Relaxed structures: In3GaAs4

In In3GaAs4, every As atom was replaced by N or P. Each began in the structure of In3GaAs4, and the atoms and the lattice relaxed within its symmetry.

In3GaAs4 (I-42m), relaxed in HSE06 (VASP):
{"group": "I-42m", "cell": {"a": 5.998, "c": 11.985}, "sites": [["As", "8i", 0.2377, 0.2377, 0.8799], ["Ga", "2a", 0, 0, 0], ["In", "2b", 0, 0, 0.5], ["In", "4d", 0, 0.5, 0.25]]}

In3GaN4 (I-42m), relaxed in r2SCAN (VASP):
{"group": "I-42m", "cell": {"a": 4.883, "c": 9.72}, "sites": [["Ga", "2a", 0, 0, 0], ["In", "2b", 0, 0, 0.5], ["In", "4d", 0, 0.5, 0.25], ["N", "8i", 0.2321, 0.2321, 0.8826]]}

In3GaN4 (I-42m), relaxed in PBEsol (VASP):
{"group": "I-42m", "cell": {"a": 4.869, "c": 9.697}, "sites": [["Ga", "2a", 0, 0, 0], ["In", "2b", 0, 0, 0.5], ["In", "4d", 0, 0.5, 0.25], ["N", "8i", 0.232, 0.232, 0.8826]]}

In3GaN4 (I-42m), relaxed in HSE06 (VASP):
{"group": "I-42m", "cell": {"a": 4.868, "c": 9.697}, "sites": [["Ga", "2a", 0, 0, 0], ["In", "2b", 0, 0, 0.5], ["In", "4d", 0, 0.5, 0.25], ["N", "8i", 0.2326, 0.2326, 0.8823]]}

In3GaP4 (I-42m), relaxed in r2SCAN (VASP):
{"group": "I-42m", "cell": {"a": 5.791, "c": 11.562}, "sites": [["Ga", "2a", 0, 0, 0], ["In", "2b", 0, 0, 0.5], ["In", "4d", 0, 0.5, 0.25], ["P", "8i", 0.2364, 0.2364, 0.8804]]}

In3GaP4 (I-42m), relaxed in PBEsol (VASP):
{"group": "I-42m", "cell": {"a": 5.768, "c": 11.518}, "sites": [["Ga", "2a", 0, 0, 0], ["In", "2b", 0, 0, 0.5], ["In", "4d", 0, 0.5, 0.25], ["P", "8i", 0.2366, 0.2366, 0.8804]]}

In3GaP4 (I-42m), relaxed in BEEF-vdW (VASP):
{"group": "I-42m", "cell": {"a": 5.866, "c": 11.712}, "sites": [["Ga", "2a", 0, 0, 0], ["In", "2b", 0, 0, 0.5], ["In", "4d", 0, 0.5, 0.25], ["P", "8i", 0.2365, 0.2365, 0.8803]]}

In3GaP4 (I-42m), held on the lattice of In3GaAs4, relaxed in r2SCAN (VASP):
{"group": "I-42m", "cell": {"a": 6.0, "c": 11.98}, "sites": [["Ga", "2a", 0, 0, 0], ["In", "2b", 0, 0, 0.5], ["In", "4d", 0, 0.5, 0.25], ["P", "8i", 0.2368, 0.2368, 0.8801]]}

In3GaP4 (I-42m), held on the lattice of In3GaAs4, relaxed in PBEsol (VASP):
{"group": "I-42m", "cell": {"a": 5.983, "c": 11.955}, "sites": [["Ga", "2a", 0, 0, 0], ["In", "2b", 0, 0, 0.5], ["In", "4d", 0, 0.5, 0.25], ["P", "8i", 0.2371, 0.2371, 0.88]]}

In3GaP4 (I-42m), held on the lattice of In3GaAs4, relaxed in HSE06 (VASP):
{"group": "I-42m", "cell": {"a": 5.998, "c": 11.984}, "sites": [["Ga", "2a", 0, 0, 0], ["In", "2b", 0, 0, 0.5], ["In", "4d", 0, 0.5, 0.25], ["P", "8i", 0.2376, 0.2376, 0.8798]]}
